Cs2In2Mn2O7 (P-31m)

The starting structure is that of Rb2In4O7 (P-31m), with the In on one of its sites replaced by Mn, and Rb replaced by Cs.

VASP relaxed the atoms and the lattice in PBE+U, with PBE PAW potentials (O, Mn_pv, In_d, Cs_sv), a 520 eV cutoff, Gaussian smearing of 0.05 eV, U = 3.9 eV on Mn d and 5×5×3 k-points along the computed cell's own vectors. r2SCAN was run once at that geometry, with no U, from the same starting spins. The spins are collinear and spin–orbit coupling is left out, so no moment has an orbital part. An atom's moment is the part within a sphere round it, so the atoms' moments needn't add up to the cell's. In a test, such moments on V to Ni lay typically 0.2 to 0.4 μB from measured ordered moments. In a test, a search of spin orders like the one below ended with antiparallel spins for three in four known antiferromagnets, and with parallel ones for seven in eight ferromagnets.

Computing times, on virtual CPUs of a shared Intel Xeon server
Method | k-points | Work | Runs | Total CPU time
PBE+U (VASP) | 5×5×3 | 1 cell of 13 atoms, relaxed | 6 | 2 h
r2SCAN (VASP) | 5×5×3 | 1 cell of 13 atoms, fixed geometry | 1 | 12 min
A total includes any relaxation, mostly from another method's geometry, and further runs for band edges, spin states, other properties or references, whose cells and meshes can differ.

A machine-learned potential finds that the relaxed structure, once disturbed, distorts and gains about 42 meV per atom or more. In a metal, r2SCAN tends to overstate moments. The PBE+U formation energy is against the pure elements, each relaxed by the same method but with no U on Mn. It includes the fitted corrections of Wang et al. (2021) that the Materials Project uses: −0.687 eV for each O and −1.668 eV for each Mn. In a test on known compounds, such values lay typically 0.05 eV per atom from measured enthalpies, and over 0.18 in one case of ten. It doesn't show whether the crystal is stable against other compounds.

Property | Method and value
Net spin moment of the 13-atom cell | PBE+U gives 8.00 μB, r2SCAN gives 8.00 μB
Formation energy | PBE+U gives −1.787 eV/atom
Volume | PBE+U gives 15.64 Å³ per atom

In PBE+U the state given has parallel spins, and no gap or one of under 0.1 eV. Its spins started with sizes of 5 μB on Mn. The crystal was first relaxed from a start with parallel spins, and two other patterns of signs were then tried at that geometry. The first state is the one given. The nearest other had antiparallel spins that cancel, and lay 4 meV per atom of Mn above it. So small a difference leaves the true order open. The relaxation kept the symmetry of the atoms and their starting spins. Any distortions of under 0.02 Å were then averaged out.

The crystal is trigonal, P-31m (No. 162), with a = 5.624 Å, c = 7.422 Å. These and the sites are of the conventional cell, and the computed one has 13 atoms.

Element | Site | Position | Spin moment in PBE+U (μB) | Spin moment in r2SCAN (μB)
O | 6k | 0, 0.6351, 0.3523 | −0.08 | −0.02
O | 1a | 0, 0, 0 | 0.01 | 0.01
Mn | 2d | 1/3, 2/3, 1/2 | 4.09 | 3.88
In | 2e | 0, 0, 0.2838 | 0.04 | 0.04
Cs | 2c | 1/3, 2/3, 0 | 0.00 | 0.00